Relaxed structures: Ti4FeZn

In Ti4FeZn, a fraction x of the Zn atoms was replaced by Cd. Every composition used one cell of 12 atoms with 2 of these sites, and the atoms and the lattice relaxed.

Ti4FeZn (P4/mmm), relaxed in AM05 (VASP):
{"group": "P4/mmm", "cell": {"a": 2.933, "c": 10.234}, "sites": [["Fe", "1a", 0, 0, 0], ["Ti", "2g", 0, 0, 0.3236], ["Ti", "2h", 0.5, 0.5, 0.1421], ["Zn", "1d", 0.5, 0.5, 0.5]]}

Ti4FeZn (P4/mmm), relaxed in MS-PBEl (VASP):
{"group": "P4/mmm", "cell": {"a": 2.969, "c": 10.325}, "sites": [["Fe", "1a", 0, 0, 0], ["Ti", "2g", 0, 0, 0.3248], ["Ti", "2h", 0.5, 0.5, 0.1424], ["Zn", "1d", 0.5, 0.5, 0.5]]}

Ti4FeZn (P4/mmm), relaxed in HSE06 (our DFT code):
{"group": "P4/mmm", "cell": {"a": 2.955, "c": 10.358}, "sites": [["Fe", "1a", 0, 0, 0], ["Ti", "2g", 0, 0, 0.3211], ["Ti", "2h", 0.5, 0.5, 0.1413], ["Zn", "1d", 0.5, 0.5, 0.5]]}

Ti4FeZn (P4/mmm), relaxed in vdW-DF-C09 (SIESTA):
{"group": "P4/mmm", "cell": {"a": 2.937, "c": 10.211}, "sites": [["Fe", "1a", 0, 0, 0], ["Ti", "2g", 0, 0, 0.3243], ["Ti", "2h", 0.5, 0.5, 0.143], ["Zn", "1d", 0.5, 0.5, 0.5]]}

Ti8Fe2ZnCd (I4/mmm), relaxed in PBEsol (our DFT code):
{"group": "I4/mmm", "cell": {"a": 4.138, "c": 21.312}, "sites": [["Cd", "2b", 0, 0, 0.5], ["Fe", "4d", 0, 0.5, 0.25], ["Ti", "4e", 0, 0, 0.1816], ["Ti", "4e", 0, 0, 0.3186], ["Ti", "8g", 0, 0.5, 0.0939], ["Zn", "2a", 0, 0, 0]]}

Ti8Fe2ZnCd (I4/mmm), relaxed in AM05 (VASP):
{"group": "I4/mmm", "cell": {"a": 4.137, "c": 21.324}, "sites": [["Cd", "2b", 0, 0, 0.5], ["Fe", "4d", 0, 0.5, 0.25], ["Ti", "4e", 0, 0, 0.1817], ["Ti", "4e", 0, 0, 0.3184], ["Ti", "8g", 0, 0.5, 0.094], ["Zn", "2a", 0, 0, 0]]}

Ti8Fe2ZnCd (I4/mmm), relaxed in r2SCAN+rVV10 (our DFT code):
{"group": "I4/mmm", "cell": {"a": 4.168, "c": 21.362}, "sites": [["Cd", "2b", 0, 0, 0.5], ["Fe", "4d", 0, 0.5, 0.25], ["Ti", "4e", 0, 0, 0.1815], ["Ti", "4e", 0, 0, 0.3187], ["Ti", "8g", 0, 0.5, 0.0934], ["Zn", "2a", 0, 0, 0]]}

Ti8Fe2ZnCd (I4/mmm), relaxed in MS-PBEl (VASP):
{"group": "I4/mmm", "cell": {"a": 4.187, "c": 21.532}, "sites": [["Cd", "2b", 0, 0, 0.5], ["Fe", "4d", 0, 0.5, 0.25], ["Ti", "4e", 0, 0, 0.1814], ["Ti", "4e", 0, 0, 0.3186], ["Ti", "8g", 0, 0.5, 0.0933], ["Zn", "2a", 0, 0, 0]]}

Ti8Fe2ZnCd (I4/mmm), relaxed in HSE06 (our DFT code):
{"group": "I4/mmm", "cell": {"a": 4.166, "c": 21.593}, "sites": [["Cd", "2b", 0, 0, 0.5], ["Fe", "4d", 0, 0.5, 0.25], ["Ti", "4e", 0, 0, 0.182], ["Ti", "4e", 0, 0, 0.3179], ["Ti", "8g", 0, 0.5, 0.0953], ["Zn", "2a", 0, 0, 0]]}

Ti8Fe2ZnCd (I4/mmm), relaxed in vdW-DF-C09 (SIESTA):
{"group": "I4/mmm", "cell": {"a": 4.145, "c": 21.286}, "sites": [["Cd", "2b", 0, 0, 0.5], ["Fe", "4d", 0, 0.5, 0.25], ["Ti", "4e", 0, 0, 0.1813], ["Ti", "4e", 0, 0, 0.3189], ["Ti", "8g", 0, 0.5, 0.0936], ["Zn", "2a", 0, 0, 0]]}

Ti4FeCd (P4/mmm), relaxed in r2SCAN (our DFT code):
{"group": "P4/mmm", "cell": {"a": 2.954, "c": 11.09}, "sites": [["Cd", "1d", 0.5, 0.5, 0.5], ["Fe", "1a", 0, 0, 0], ["Ti", "2g", 0, 0, 0.3028], ["Ti", "2h", 0.5, 0.5, 0.1324]]}

Ti4FeCd (P4/mmm), relaxed in PBEsol (our DFT code):
{"group": "P4/mmm", "cell": {"a": 2.928, "c": 10.97}, "sites": [["Cd", "1d", 0.5, 0.5, 0.5], ["Fe", "1a", 0, 0, 0], ["Ti", "2g", 0, 0, 0.3034], ["Ti", "2h", 0.5, 0.5, 0.133]]}
